Computed properties of NaBiTe2 (P3m1)

NaBiTe2 was modelled from CuBiTe2 (P3m1; itself made from CdTe by substitution) by replacing Cu by Na.

Method
GPAW relaxed the cell in PBE, with GPAW's PBE PAW data sets, plane waves to 550 eV, Gaussian smearing of 0.1 eV. A copy was also relaxed with the machine-learned potential PET-OMat-S.

Computing times, on virtual CPUs of a shared server
Method | k-points | One run
PBE (GPAW) | 9×9×5 | 1.9 min on 2 CPUs
MS2 (VASP) | 9×9×5 | not given
PET-OMat-S | n/a | under 1 s on 1 CPU
One run is the wall time to compute the 4-atom cell from scratch, at fixed geometry with those k-points, plus any analysis of its bands, orbitals and charges, which differs between methods.

The cell's proportions changed by 39% as it relaxed. Spin-orbit coupling is left out of the properties listed below, though the crystal holds Bi and Te.

Structure
Trigonal, P3m1 (No. 156), with a = 5.336 Å, c = 6.802 Å
Na 1b (1/3, 2/3, 0.924)
Te 1b (1/3, 2/3, 0.413), 1c (2/3, 1/3, 0.915)
Bi 1c (2/3, 1/3, 0.499)

Na has 5 Te at 3.08 to 3.48 Å; Bi has 4 Te at 2.83 to 3.14 Å.

Stability
At 0 K, PET-OMat-S finds no imaginary vibration in a supercell of 32 atoms.

Properties
Band gap (eV): PBE gives 1.01
Formation energy (eV/atom): PBE gives −0.406, PET-OMat-S gives −0.402
Volume per atom (Å³): PBE gives 41.93, PET-OMat-S gives 42.01
Bulk modulus (GPa): PET-OMat-S gives 15
Harmonic-mean electron mass (m_e): PBE gives 0.857
Harmonic-mean hole mass (m_e): PBE gives 0.35

In PBE the gap is indirect; the valence edge is mainly Te p; the conduction edge is mainly Bi p. In VASP, PBE gives a harmonic-mean electron mass of 0.960 m_e. Local-orbital LDA in the program SIESTA disagrees on the volume per atom, giving 37.83 Å³.